Crystal record: Mg6Cu2AuBi3 (Immm)

Mg6Cu2AuBi3 was derived from Ca2AuBi (Fm-3m) by replacing 66.7% of the Au by Cu in an ordered pattern, then replacing Ca by Mg.

Method
We optimised the atoms and lattice with plane-wave r2SCAN in our DFT code, keeping the symmetry. For comparison we relaxed it with the hybrid HSE06 (our DFT code).

Computing times, on virtual CPUs of a shared AMD EPYC server
Method | k-points | One run
r2SCAN (our DFT code) | 6×6×6 | 1.8 min on 1 CPU
r2SCAN+SOC (our DFT code) | 6×6×6 | 82 s on 4 CPUs
HSE06 (our DFT code) | 6×6×6 | 52 s on 12 CPUs
HISS (our DFT code) | 6×6×6 | 54 s on 12 CPUs
One run is the wall time to compute the 12-atom cell from scratch, at fixed geometry with those k-points, plus any analysis of its bands, orbitals and charges, which differs between methods.

An atom moved by 1.2 Å as the cell relaxed, so its bonds may not be those that it was built with. The cell's proportions changed by 37% as it relaxed. A machine-learned potential finds that this structure, once disturbed, distorts and gains at least 40 meV per atom. HSE06 tends to make a metal's bands too wide and its moments too large, so a GGA is often nearer to measurement. The density of states is a broadened average over interpolated bands, and can be 20% or more from the value at the Fermi level itself.

Structure
data_Mg6Cu2AuBi3
_symmetry_space_group_name_H-M 'Immm'
_symmetry_Int_Tables_number 71
_cell_length_a 4.15
_cell_length_b 8.042
_cell_length_c 15.876
_cell_angle_alpha 90
_cell_angle_beta 90
_cell_angle_gamma 90
loop_
_atom_site_label
_atom_site_fract_x
_atom_site_fract_y
_atom_site_fract_z
Mg1 0.5 0.2172 0
Mg2 0 0.2015 0.1481
Au1 0 0 0
Cu1 0 0 0.371
Bi1 0 0.5 0
Bi2 0.5 0 0.2474

Stability
At 0 K, PBEsol in our DFT code finds a vibration that is very soft or unstable.

Properties
Property | Method and value
Formation energy (eV/atom) | r2SCAN gives −0.084, HSE06 gives −0.127
Volume per atom (Å³) | r2SCAN gives 22.08, HSE06 gives 22.34
Density of states within 0.4 eV of E_F (states/eV per atom) | r2SCAN gives 0.34, HSE06 gives 0.31
Highest phonon at Γ (cm⁻¹) | r2SCAN gives 256, HSE06 gives 248

It has no band gap in r2SCAN. It has none in HSE06 or HISS either. With 9×9×9 k-points in place of 6×6×6, r2SCAN gives a density of states within 0.4 eV of E_F of 0.37 states/eV per atom. Local-orbital rev-vdW-DF2 in the program CP2K has no result, as its relaxation didn't settle in 14 steps.